Relaxed structures: Sr2BiVO6

In Sr2BiVO6, every V atom was replaced by As, Nb or Ta. Each began in the structure of Sr2BiVO6, and the atoms and the lattice relaxed within its symmetry.

Sr2BiTaO6 (I4/m), held on the lattice of Sr2BiVO6, relaxed in PBE (Quantum ESPRESSO):
{"group": "I4/m", "cell": {"a": 5.783, "c": 8.437}, "sites": [["Bi", "2b", 0, 0, 0.5], ["O", "4e", 0, 0, 0.2329], ["O", "8h", 0.1511, 0.3068, 0], ["Sr", "4d", 0, 0.5, 0.25], ["Ta", "2a", 0, 0, 0]]}
